Relaxed structures: CsClF2

In CsClF2, a fraction x of the Cl atoms was replaced by Br. Every composition used one cell of 8 atoms with 2 of these sites, and the atoms and the lattice relaxed.

CsClF2 (Pnnm), relaxed in LDA (Quantum ESPRESSO):
{"group": "Pnnm", "cell": {"a": 5.101, "b": 7.363, "c": 4.864}, "sites": [["Cl", "2c", 0, 0.5, 0], ["Cs", "2a", 0, 0, 0], ["F", "4g", 0.2192, 0.8409, 0.5]]}

CsClF2 (Pnnm), relaxed in r2SCAN+D3(BJ)-ATM (our DFT code):
{"group": "Pnnm", "cell": {"a": 5.399, "b": 7.608, "c": 5.009}, "sites": [["Cl", "2c", 0, 0.5, 0], ["Cs", "2a", 0, 0, 0], ["F", "4g", 0.2307, 0.8457, 0.5]]}

Cs2BrClF4 (P2/m), relaxed in PBEsol (our DFT code):
{"group": "P2/m", "cell": {"a": 5.783, "b": 4.863, "c": 7.619, "beta": 90.44}, "sites": [["Br", "1e", 0.5, 0.5, 0], ["Cl", "1c", 0, 0, 0.5], ["Cs", "1a", 0, 0, 0], ["Cs", "1h", 0.5, 0.5, 0.5], ["F", "2m", 0.2552, 0, 0.6514], ["F", "2n", 0.2321, 0.5, 0.1579]]}

Cs2BrClF4 (P2/m), relaxed in LDA (Quantum ESPRESSO):
{"group": "P2/m", "cell": {"a": 5.313, "b": 4.819, "c": 7.361, "beta": 90.34}, "sites": [["Br", "1e", 0.5, 0.5, 0], ["Cl", "1c", 0, 0, 0.5], ["Cs", "1a", 0, 0, 0], ["Cs", "1h", 0.5, 0.5, 0.5], ["F", "2m", 0.273, 0, 0.6578], ["F", "2n", 0.2114, 0.5, 0.1643]]}

Cs2BrClF4 (P2/m), relaxed in r2SCAN+D3(BJ)-ATM (our DFT code):
{"group": "P2/m", "cell": {"a": 5.594, "b": 4.969, "c": 7.623, "beta": 90.34}, "sites": [["Br", "1e", 0.5, 0.5, 0], ["Cl", "1c", 0, 0, 0.5], ["Cs", "1a", 0, 0, 0], ["Cs", "1h", 0.5, 0.5, 0.5], ["F", "2m", 0.2629, 0, 0.6529], ["F", "2n", 0.2235, 0.5, 0.1588]]}

CsBrF2 (Pnnm), relaxed in PBEsol (our DFT code):
{"group": "Pnnm", "cell": {"a": 5.903, "b": 7.65, "c": 4.844}, "sites": [["Br", "2c", 0, 0.5, 0], ["Cs", "2a", 0, 0, 0], ["F", "4g", 0.2352, 0.8431, 0.5]]}

CsBrF2 (Pnnm), relaxed in r2SCAN+D3(BJ)-ATM (our DFT code):
{"group": "Pnnm", "cell": {"a": 5.761, "b": 7.662, "c": 4.921}, "sites": [["Br", "2c", 0, 0.5, 0], ["Cs", "2a", 0, 0, 0], ["F", "4g", 0.2299, 0.8418, 0.5]]}

CsBrF2 (Pnnm), relaxed in LDA (CP2K):
{"group": "Pnnm", "cell": {"a": 5.676, "b": 7.429, "c": 4.712}, "sites": [["Br", "2c", 0, 0.5, 0], ["Cs", "2a", 0, 0, 0], ["F", "4g", 0.2257, 0.8364, 0.5]]}
